Computed properties of HfPt2S3Se3 (P3m1)

The starting structure is that of PtSe2 (P-3m1), with 1/2 of the Se replaced by S and 1/3 of the Pt replaced by Hf in one ordered arrangement.

How was it computed?
Our DFT code relaxed the cell in r2SCAN+D3(BJ), with our DFT code's soft PAW datasets, plane waves to 500 eV, Gaussian smearing of 0.1 eV. A copy was also relaxed with the hybrid HSE06+D3(BJ) (our DFT code) and rVV10 (our DFT code).

Computing times, on virtual CPUs of a shared AMD EPYC server
Method | k-points | One run
r2SCAN+D3(BJ) (our DFT code) | 10×10×2 | 78 s on 1 CPU
rVV10 (our DFT code) | 10×10×2 | 59 s on 1 CPU
r2SCAN+rVV10 (VASP) | 10×10×2 | not given
HISS (our DFT code) | 6×6×1 | 55 s on 2 CPUs
HSE06+D3(BJ) (our DFT code) | 10×10×2 | 1.8 min on 6 CPUs
One run is the wall time to compute the 9-atom cell from scratch, at fixed geometry with those k-points, plus any analysis of its bands, orbitals and charges, which differs between methods.

Spin-orbit coupling is left out of the properties listed below, though the crystal holds Pt. The formation energy's elemental references include the S8 molecule. HSE06+D3(BJ) (our DFT code): In tests on layered crystals, this functional made a layer's own lattice about 1% too small, and put the layers about 3% too close.

Where are the atoms?
The crystal is trigonal (P3m1). Its primitive cell in extended XYZ format, in Å:
9
Lattice="3.6375 0 0 -1.8187 3.1501 0 0 0 16.5053" pbc="T T T"
S 1.819 1.05 4.155
S 0 2.1 6.513
S 1.819 1.05 15.457
Se 0 2.1 1.476
Se 1.819 1.05 9.371
Se 0 2.1 12.581
Hf 0 0 10.98
Pt 0 0 0.158
Pt 0 0 5.329

What does the calculation predict?
Band gap (eV): r2SCAN+D3(BJ) gives 0.55, HSE06+D3(BJ) gives 0.31, rVV10 gives 0.23
Formation energy (eV/atom): r2SCAN+D3(BJ) gives −0.833, HSE06+D3(BJ) gives −0.839, rVV10 gives −0.704
Volume per atom (Å³): r2SCAN+D3(BJ) gives 21.01, HSE06+D3(BJ) gives 19.50, rVV10 gives 21.69
Bulk modulus (GPa): rVV10 gives 47

In r2SCAN+D3(BJ) the gap is indirect; the conduction edge is mainly Hf d. The hybrid HISS in our DFT code disagrees on the band gap, giving 1.14 eV. Local-orbital vdW-DF in the program SIESTA disagrees on the volume per atom, giving 23.44 Å³.

What is known of its stability?
At 0 K, r2SCAN+D3(BJ) finds no imaginary vibration at the zone centre.